Computed properties of Ti4V4Mn4Fe3Co (I4mm)

This crystal was derived from TiVMnFe (P4mm; itself made from VFe by substitution) by replacing 25% of the Fe by Co in an ordered pattern.

Method
PBEsol: plane-wave DFT (VASP), gave the structure
SevenNet-0: machine-learned potential, relaxed for itself

Computing times, on virtual CPUs of a shared server
Method | k-points | One run
PBEsol (VASP) | 6×6×6 | 2.2 min on 8 CPUs
SevenNet-0 | n/a | under 1 s on 1 CPU
One run is the wall time to compute the 16-atom cell from scratch, at fixed geometry with those k-points, plus any analysis of its bands, orbitals and charges, which differs between methods.

The density of states is a broadened average over interpolated bands, and can be 20% or more from the value at the Fermi level itself. The properties listed below are for a state with no moment on Co, Fe or Mn. The formation energy's elemental references include antiferromagnetic fcc Mn.

Structure
The crystal is tetragonal, I4mm (No. 107), with a = 5.750 Å, c = 11.537 Å. Its sites are Ti 8c (0.251, 0.251, 0.3755); V 8c (0.251, 0.251, 0.1226); Mn 2a (0, 0, 0.0069), 4b (0, 1/2, 0.0053), 2a (0, 0, 0.5051); Co 2a (0, 0, 0.2471); Fe 4b (0, 1/2, 0.2458), 2a (0, 0, 0.7463).

Stability
At 0 K, SevenNet-0 finds no imaginary vibration in a supercell of 64 atoms.

Properties
Property | PBEsol | SevenNet-0
Formation energy (eV/atom) | −0.350 | −0.340
Volume per atom (Å³) | 11.92 | 12.32
Bulk modulus (GPa) | n/a | 201
Density of states within 0.4 eV of E_F (states/eV per atom) | 0.62 | n/a

It has no band gap in PBEsol.